Relaxed structures: Rb2SrCaAs2

In Rb2SrCaAs2, one As atom in 8 was replaced by Si, S or Sb. All runs used one cell of 24 atoms, in which the atoms and the lattice relaxed.

Rb2SrCaAs2 (P-4m2), relaxed in vdW-DF3-opt2 (Quantum ESPRESSO):
{"group": "P-4m2", "cell": {"a": 5.245, "c": 7.936}, "sites": [["As", "2g", 0, 0.5, 0.8077], ["Ca", "1b", 0.5, 0.5, 0], ["Rb", "2g", 0, 0.5, 0.3754], ["Sr", "1a", 0, 0, 0]]}

Si substituting for As in Rb2SrCaAs2 (P-4m2), 1 in 8, spin-polarized, relaxed in r2SCAN (our DFT code):
24
Lattice="0 10.5579 0 -10.6621 0 0 5.3311 5.2789 8.0338" pbc="T T T"
Sr -5.331 5.31 0.016
Sr 0 5.274 0.012
Ca -8.039 7.918 0.048
Ca -2.623 7.918 0.048
Sr -5.331 10.527 0.016
Sr 0 10.563 0.012
As -7.994 5.265 1.51
As -2.668 5.265 1.51
As -7.994 10.572 1.51
As -2.668 10.572 1.51
Rb 0 2.639 2.928
Rb -5.331 2.639 3.015
Rb -5.331 7.918 3.033
Rb 0 7.918 3.093
Rb -2.721 5.236 4.993
Rb 2.721 5.236 4.993
Rb -2.721 10.6 4.993
Rb 2.721 10.6 4.993
As -5.331 7.918 6.52
As -5.331 13.197 6.532
Si 0 13.197 6.465
As 0 7.918 6.555
Ca -2.656 7.918 8.016
Ca 2.656 7.918 8.016

Si substituting for As in Rb2SrCaAs2 (P-4m2), 1 in 8, spin-polarized, relaxed in PBEsol (our DFT code):
24
Lattice="0 10.4576 0 -10.5483 0 0 5.2742 5.2288 7.9354" pbc="T T T"
Sr 0 5.225 0.012
Sr -5.274 5.263 0.01
Ca -7.947 7.843 0.044
Ca -2.601 7.843 0.044
Sr -5.274 10.424 0.01
Sr 0 10.462 0.012
As -7.907 5.214 1.504
As -2.641 5.214 1.504
As -7.907 10.472 1.504
As -2.641 10.472 1.504
Rb 0 2.614 2.902
Rb -5.274 2.614 2.968
Rb -5.274 7.843 2.992
Rb 0 7.843 3.052
Rb -2.69 5.181 4.936
Rb 2.69 5.181 4.936
Rb -2.69 10.505 4.936
Rb 2.69 10.505 4.936
As -5.274 7.843 6.431
As -5.274 13.072 6.437
Si 0 13.072 6.377
As 0 7.843 6.465
Ca -2.629 7.843 7.917
Ca 2.629 7.843 7.917

S substituting for As in Rb2SrCaAs2 (P-4m2), 1 in 8, relaxed in r2SCAN (our DFT code):
24
Lattice="0 10.7123 0 -10.7363 0 0 5.3681 5.3562 7.9436" pbc="T T T"
Ca -8.059 2.678 0.044
Ca -2.677 2.678 0.044
Sr 0 5.34 0.05
Sr 0 10.728 0.05
As -8.01 5.392 1.428
As -2.726 5.392 1.428
As -8.01 10.677 1.428
As -2.726 10.677 1.428
Rb -5.368 8.034 2.864
Rb -5.368 2.678 3.019
Rb 0 8.034 3.006
Rb 0 2.678 3.309
Rb -2.883 5.547 4.88
Rb 2.883 5.547 4.88
Rb -2.883 10.522 4.88
Rb 2.883 10.522 4.88
As -5.368 8.034 6.448
As 0 8.034 6.44
As -5.368 13.39 6.483
S 0 13.39 6.755
Sr 0 5.372 7.873
Sr 0 10.696 7.873
Ca -2.71 13.39 7.917
Ca 2.71 13.39 7.917

S substituting for As in Rb2SrCaAs2 (P-4m2), 1 in 8, relaxed in PBEsol (our DFT code):
24
Lattice="0 10.6132 0 -10.6312 0 0 5.3156 5.3066 7.8403" pbc="T T T"
Ca -7.98 2.653 0.045
Ca -2.651 2.653 0.045
Sr 0 5.291 0.051
Sr 0 10.629 0.051
As -7.931 5.342 1.421
As -2.7 5.342 1.421
As -7.931 10.578 1.421
As -2.7 10.578 1.421
Rb -5.316 7.96 2.818
Rb -5.316 2.653 2.974
Rb 0 7.96 2.96
Rb 0 2.653 3.256
Rb -2.857 5.499 4.822
Rb 2.857 5.499 4.822
Rb -2.857 10.421 4.822
Rb 2.857 10.421 4.822
As 0 7.96 6.346
As -5.316 7.96 6.353
As -5.316 13.267 6.39
S 0 13.267 6.667
Sr 0 5.321 7.768
Sr 0 10.599 7.768
Ca -2.679 13.267 7.81
Ca 2.679 13.267 7.81

Sb substituting for As in Rb2SrCaAs2 (P-4m2), 1 in 8, relaxed in r2SCAN (our DFT code):
24
Lattice="0 10.6597 0 -10.6728 0 0 5.3364 5.3299 8.0525" pbc="T T T"
Sr -5.336 5.285 0.071
Ca -8.067 7.995 0.058
Ca -2.606 7.995 0.058
Sr -5.336 10.704 0.071
As -8.022 5.323 1.51
As -2.651 5.323 1.51
As -8.022 10.666 1.51
As -2.651 10.666 1.51
Rb 0 2.665 2.824
Rb -5.336 2.665 3.093
Rb -5.336 7.995 3.079
Rb 0 7.995 3.09
Rb -2.636 5.304 5.01
Rb 2.636 5.304 5.01
Rb -2.636 10.686 5.01
Rb 2.636 10.686 5.01
Sb 0 13.325 6.366
As -5.336 7.995 6.555
As 0 7.995 6.578
As -5.336 13.325 6.567
Sr -5.336 5.332 8.035
Ca -2.669 7.995 8.036
Ca 2.669 7.995 8.036
Sr -5.336 10.658 8.035

Sb substituting for As in Rb2SrCaAs2 (P-4m2), 1 in 8, relaxed in PBEsol (our DFT code):
24
Lattice="0 10.553 0 -10.5663 0 0 5.2831 5.2765 7.9528" pbc="T T T"
Sr -5.283 5.233 0.072
Ca -7.985 7.915 0.06
Ca -2.581 7.915 0.06
Sr -5.283 10.597 0.072
As -7.943 5.269 1.502
As -2.623 5.269 1.502
As -7.943 10.561 1.502
As -2.623 10.561 1.502
Rb 0 2.638 2.788
Rb -5.283 2.638 3.049
Rb -5.283 7.915 3.039
Rb 0 7.915 3.046
Rb -2.606 5.247 4.952
Rb 2.606 5.247 4.952
Rb -2.606 10.583 4.952
Rb 2.606 10.583 4.952
Sb 0 13.191 6.279
As -5.283 7.915 6.463
As 0 7.915 6.484
As -5.283 13.191 6.472
Sr -5.283 5.278 7.933
Ca -2.642 7.915 7.934
Ca 2.642 7.915 7.934
Sr -5.283 10.552 7.933

Sb substituting for As in Rb2SrCaAs2 (P-4m2), 1 in 8, relaxed in vdW-DF3-opt2 (Quantum ESPRESSO):
24
Lattice="0 10.5425 0 -10.5557 0 0 5.2779 5.2712 8.004" pbc="T T T"
Sr -5.278 5.229 0.07
Ca -7.975 7.907 0.057
Ca -2.581 7.907 0.057
Sr -5.278 10.585 0.07
As -7.935 5.264 1.533
As -2.621 5.264 1.533
As -7.935 10.55 1.533
As -2.621 10.55 1.533
Rb 0 2.636 2.809
Rb -5.278 7.907 3.038
Rb -5.278 2.636 3.056
Rb 0 7.907 3.053
Rb -2.616 5.254 4.994
Rb 2.616 5.254 4.994
Rb -2.616 10.56 4.994
Rb 2.616 10.56 4.994
Sb 0 13.178 6.307
As -5.278 7.907 6.479
As 0 7.907 6.503
As -5.278 13.178 6.493
Sr -5.278 5.273 7.986
Ca -2.64 7.907 7.988
Ca 2.64 7.907 7.988
Sr -5.278 10.541 7.986
